Relaxed structures: MgZn6O7

Biaxial strain was applied to MgZn6O7 in the (001) plane. Positive strain is tensile. The atoms and the rest of the lattice relaxed, so that the only stress is the imposed one.

MgZn6O7 (Imm2), relaxed in PBE+D3(BJ) (SIESTA):
{"group": "Imm2", "cell": {"a": 3.256, "b": 22.758, "c": 4.586}, "sites": [["Mg", "2a", 0, 0, 0.9956], ["O", "2b", 0, 0.5, 0.2519], ["O", "4d", 0, 0.0707, 0.2477], ["O", "4d", 0, 0.2143, 0.2511], ["O", "4d", 0, 0.3573, 0.2508], ["Zn", "4d", 0, 0.1428, 0.0016], ["Zn", "4d", 0, 0.2858, 0.0012], ["Zn", "4d", 0, 0.4287, 0.9988]]}

MgZn6O7 (Imm2), +1% biaxial strain in the (001) plane, relaxed in PBE (VASP):
{"group": "Imm2", "cell": {"a": 3.308, "b": 23.124, "c": 4.544}, "sites": [["Mg", "2a", 0, 0, 0.9948], ["O", "2b", 0, 0.5, 0.2537], ["O", "4d", 0, 0.0704, 0.2472], ["O", "4d", 0, 0.2142, 0.2509], ["O", "4d", 0, 0.3574, 0.2505], ["Zn", "4d", 0, 0.1426, 0.0021], ["Zn", "4d", 0, 0.2858, 0.0013], ["Zn", "4d", 0, 0.4289, 0.9987]]}

MgZn6O7 (Imm2), +1% biaxial strain in the (001) plane, relaxed in PBE+D3(BJ) (SIESTA):
{"group": "Imm2", "cell": {"a": 3.289, "b": 22.985, "c": 4.515}, "sites": [["Mg", "2a", 0, 0, 0.9959], ["O", "2b", 0, 0.5, 0.252], ["O", "4d", 0, 0.0708, 0.248], ["O", "4d", 0, 0.2143, 0.2509], ["O", "4d", 0, 0.3573, 0.2507], ["Zn", "4d", 0, 0.1427, 0.0015], ["Zn", "4d", 0, 0.2858, 0.0009], ["Zn", "4d", 0, 0.4287, 0.999]]}

MgZn6O7 (Imm2), +2% biaxial strain in the (001) plane, relaxed in PBE (VASP):
{"group": "Imm2", "cell": {"a": 3.341, "b": 23.353, "c": 4.473}, "sites": [["Mg", "2a", 0, 0, 0.0053], ["O", "2b", 0, 0.5, 0.7464], ["O", "4d", 0, 0.0705, 0.7527], ["O", "4d", 0, 0.2142, 0.7492], ["O", "4d", 0, 0.3574, 0.7495], ["Zn", "4d", 0, 0.1426, 0.9979], ["Zn", "4d", 0, 0.2858, 0.9988], ["Zn", "4d", 0, 0.4288, 0.0012]]}

MgZn6O7 (Imm2), +2% biaxial strain in the (001) plane, relaxed in PBE+D3(BJ) (SIESTA):
{"group": "Imm2", "cell": {"a": 3.321, "b": 23.213, "c": 4.436}, "sites": [["Mg", "2a", 0, 0, 0.0051], ["O", "2b", 0, 0.5, 0.7486], ["O", "4d", 0, 0.0707, 0.7524], ["O", "4d", 0, 0.2143, 0.7486], ["O", "4d", 0, 0.3573, 0.7491], ["Zn", "4d", 0, 0.1427, 0.998], ["Zn", "4d", 0, 0.2858, 0.9986], ["Zn", "4d", 0, 0.4286, 0.0014]]}

MgZn6O7 (Imm2), +3% biaxial strain in the (001) plane, relaxed in PBE (VASP):
{"group": "Imm2", "cell": {"a": 3.374, "b": 23.582, "c": 4.4}, "sites": [["Mg", "2a", 0, 0, 0.9945], ["O", "2b", 0, 0.5, 0.2535], ["O", "4d", 0, 0.0705, 0.2473], ["O", "4d", 0, 0.2142, 0.2509], ["O", "4d", 0, 0.3574, 0.2506], ["Zn", "4d", 0, 0.1426, 0.0022], ["Zn", "4d", 0, 0.2858, 0.0012], ["Zn", "4d", 0, 0.4287, 0.9988]]}

MgZn6O7 (Imm2), +3% biaxial strain in the (001) plane, relaxed in PBE+D3(BJ) (SIESTA):
{"group": "Imm2", "cell": {"a": 3.354, "b": 23.44, "c": 4.345}, "sites": [["Mg", "2a", 0, 0, 0.993], ["O", "2b", 0, 0.5, 0.2502], ["O", "4d", 0, 0.0707, 0.2472], ["O", "4d", 0, 0.2143, 0.2517], ["O", "4d", 0, 0.3574, 0.2515], ["Zn", "4d", 0, 0.1427, 0.0033], ["Zn", "4d", 0, 0.2859, 0.0018], ["Zn", "4d", 0, 0.4285, 0.9979]]}

MgZn6O7 (Imm2), +3% biaxial strain in the (001) plane, other dimensions held, relaxed in PBE (VASP):
{"group": "Imm2", "cell": {"a": 3.374, "b": 23.582, "c": 4.614}, "sites": [["Mg", "2a", 0, 0, 0.0055], ["O", "2b", 0, 0.5, 0.7475], ["O", "4d", 0, 0.0706, 0.7528], ["O", "4d", 0, 0.2142, 0.7488], ["O", "4d", 0, 0.3574, 0.7493], ["Zn", "4d", 0, 0.1427, 0.9977], ["Zn", "4d", 0, 0.2858, 0.9985], ["Zn", "4d", 0, 0.4287, 0.0014]]}

MgZn6O7 (Imm2), +3% biaxial strain in the (001) plane, other dimensions held, relaxed in PBE+D3(BJ) (SIESTA):
{"group": "Imm2", "cell": {"a": 3.354, "b": 23.44, "c": 4.586}, "sites": [["Mg", "2a", 0, 0, 0.9951], ["O", "2b", 0, 0.5, 0.2506], ["O", "4d", 0, 0.0709, 0.2479], ["O", "4d", 0, 0.2143, 0.2513], ["O", "4d", 0, 0.3573, 0.251], ["Zn", "4d", 0, 0.1428, 0.0019], ["Zn", "4d", 0, 0.2858, 0.0012], ["Zn", "4d", 0, 0.4285, 0.9988]]}
